Relaxed structures: In2Ge2O7

In In2Ge2O7, one In atom in 6 was replaced by Sr or Er. All runs used one cell of 33 atoms, in which the atoms and the lattice relaxed.

Sr substituting for In in In2Ge2O7 (C2/m), 1 in 6, spin-polarized, relaxed in PBEsol:
{"group": "C2", "cell": {"a": 13.003, "b": 8.961, "c": 7.543, "beta": 92.57}, "sites": [["Ge", "4c", 0.0547, 0.6663, 0.792], ["Ge", "4c", 0.1098, 0.1709, 0.8762], ["Ge", "4c", 0.2375, 0.1603, 0.4492], ["In", "2b", 0, 0.9764, 0.5], ["In", "4c", 0.1672, 0.8608, 0.1739], ["In", "4c", 0.1736, 0.4772, 0.1494], ["O", "2a", 0, 0.1871, 0], ["O", "4c", 0.0101, 0.8327, 0.2721], ["O", "4c", 0.0217, 0.5062, 0.2206], ["O", "4c", 0.0592, 0.159, 0.6574], ["O", "4c", 0.1247, 0.6826, 0.9946], ["O", "4c", 0.1369, 0.6163, 0.6195], ["O", "4c", 0.1592, 0.0029, 0.3968], ["O", "4c", 0.1745, 0.0092, 0.9525], ["O", "4c", 0.1755, 0.3406, 0.9182], ["O", "4c", 0.181, 0.3233, 0.3663], ["O", "4c", 0.2328, 0.6663, 0.3177], ["Sr", "2b", 0, 0.3869, 0.5]]}

Sr substituting for In in In2Ge2O7 (C2/m), 1 in 6, spin-polarized, relaxed in HSE06:
{"group": "C2", "cell": {"a": 13.065, "b": 9.047, "c": 7.42, "beta": 91.19}, "sites": [["Ge", "4c", 0.0554, 0.668, 0.7886], ["Ge", "4c", 0.1217, 0.169, 0.863], ["Ge", "4c", 0.2345, 0.1608, 0.4487], ["In", "2b", 0, 0.9786, 0.5], ["In", "4c", 0.1665, 0.8591, 0.1728], ["In", "4c", 0.1705, 0.4787, 0.1507], ["O", "2a", 0, 0.1714, 0], ["O", "4c", 0.0116, 0.8292, 0.275], ["O", "4c", 0.0209, 0.5118, 0.2234], ["O", "4c", 0.0456, 0.1563, 0.6718], ["O", "4c", 0.1254, 0.6847, 0.9897], ["O", "4c", 0.139, 0.6246, 0.6129], ["O", "4c", 0.1601, 0.0033, 0.3975], ["O", "4c", 0.1743, 0.3397, 0.9224], ["O", "4c", 0.1777, 0.0111, 0.956], ["O", "4c", 0.1802, 0.321, 0.365], ["O", "4c", 0.2444, 0.6667, 0.3117], ["Sr", "2b", 0, 0.3817, 0.5]]}

Er substituting for In in In2Ge2O7 (C2/m), 1 in 6, spin-polarized, relaxed in PBEsol:
{"group": "C2", "cell": {"a": 12.981, "b": 8.842, "c": 7.499, "beta": 91.81}, "sites": [["Er", "2b", 0, 0.3731, 0.5], ["Ge", "4c", 0.0559, 0.6651, 0.7897], ["Ge", "4c", 0.1088, 0.1723, 0.8715], ["Ge", "4c", 0.2308, 0.1625, 0.4589], ["In", "2b", 0, 0.978, 0.5], ["In", "4c", 0.1657, 0.8622, 0.1691], ["In", "4c", 0.1715, 0.4758, 0.1576], ["O", "2a", 0, 0.1846, 0], ["O", "4c", 0.0082, 0.8346, 0.2699], ["O", "4c", 0.0189, 0.5017, 0.2505], ["O", "4c", 0.0583, 0.1715, 0.6506], ["O", "4c", 0.1154, 0.6742, 0.002], ["O", "4c", 0.1459, 0.6247, 0.6249], ["O", "4c", 0.1583, 0.9989, 0.4012], ["O", "4c", 0.1667, 0.3259, 0.3825], ["O", "4c", 0.1723, 0.0044, 0.9404], ["O", "4c", 0.1766, 0.3405, 0.9262], ["O", "4c", 0.2327, 0.6678, 0.3117]]}

Er substituting for In in In2Ge2O7 (C2/m), 1 in 6, spin-polarized, relaxed in HSE06:
{"group": "C2", "cell": {"a": 13.051, "b": 8.857, "c": 7.462, "beta": 92.12}, "sites": [["Er", "2b", 0, 0.37, 0.5], ["Ge", "4c", 0.056, 0.6666, 0.7894], ["Ge", "4c", 0.1085, 0.1701, 0.8751], ["Ge", "4c", 0.2305, 0.1631, 0.4562], ["In", "2b", 0, 0.9787, 0.5], ["In", "4c", 0.1667, 0.8613, 0.1693], ["In", "4c", 0.1704, 0.4778, 0.1587], ["O", "2a", 0, 0.1736, 0], ["O", "4c", 0.0087, 0.8328, 0.2727], ["O", "4c", 0.0184, 0.5051, 0.2532], ["O", "4c", 0.0598, 0.1692, 0.6535], ["O", "4c", 0.1135, 0.6751, 0.0032], ["O", "4c", 0.1502, 0.6292, 0.6354], ["O", "4c", 0.1575, 0.0025, 0.3974], ["O", "4c", 0.1664, 0.3256, 0.3823], ["O", "4c", 0.1749, 0.0062, 0.9424], ["O", "4c", 0.1762, 0.3357, 0.9313], ["O", "4c", 0.23, 0.6685, 0.3162]]}
